Relaxed structures: Pt4S3Se3Te2

In Pt4S3Se3Te2, every Pt atom was replaced by Zr, Sn or Hf. Each began in the structure of Pt4S3Se3Te2, and the atoms and the lattice relaxed within its symmetry.

Zr4S3Se3Te2 (Pm), relaxed in PBE+D3(BJ) (VASP):
{"group": "Pm", "cell": {"a": 6.203, "b": 3.716, "c": 12.986, "beta": 90.04}, "sites": [["S", "1a", 0.228, 0, 0.1734], ["S", "1b", 0.2357, 0.5, 0.4142], ["S", "1b", 0.7755, 0.5, 0.5785], ["Se", "1a", 0.275, 0, 0.6591], ["Se", "1a", 0.7329, 0, 0.336], ["Se", "1b", 0.7322, 0.5, 0.0891], ["Te", "1a", 0.7176, 0, 0.8311], ["Te", "1b", 0.2902, 0.5, 0.9187], ["Zr", "1a", 0.0036, 0, 0.4959], ["Zr", "1a", 0.9945, 0, 0.0123], ["Zr", "1b", 0.0018, 0.5, 0.2545], ["Zr", "1b", 0.013, 0.5, 0.7372]]}

Sn4S3Se3Te2 (Pm), held on the lattice of Pt4S3Se3Te2, relaxed in PBE+D3(BJ) (VASP):
{"group": "Pm", "cell": {"a": 4.944, "b": 3.763, "c": 13.016, "beta": 90.45}, "sites": [["S", "1a", 0.2715, 0, 0.8226], ["S", "1b", 0.2995, 0.5, 0.5842], ["S", "1b", 0.7316, 0.5, 0.4275], ["Se", "1a", 0.3489, 0, 0.3556], ["Se", "1a", 0.6764, 0, 0.6639], ["Se", "1b", 0.6575, 0.5, 0.8956], ["Sn", "1a", 0.005, 0, 0.5095], ["Sn", "1a", 0.961, 0, 0.9782], ["Sn", "1b", 0.0017, 0.5, 0.739], ["Sn", "1b", 0.0425, 0.5, 0.2731], ["Te", "1a", 0.6954, 0, 0.1739], ["Te", "1b", 0.309, 0.5, 0.077]]}
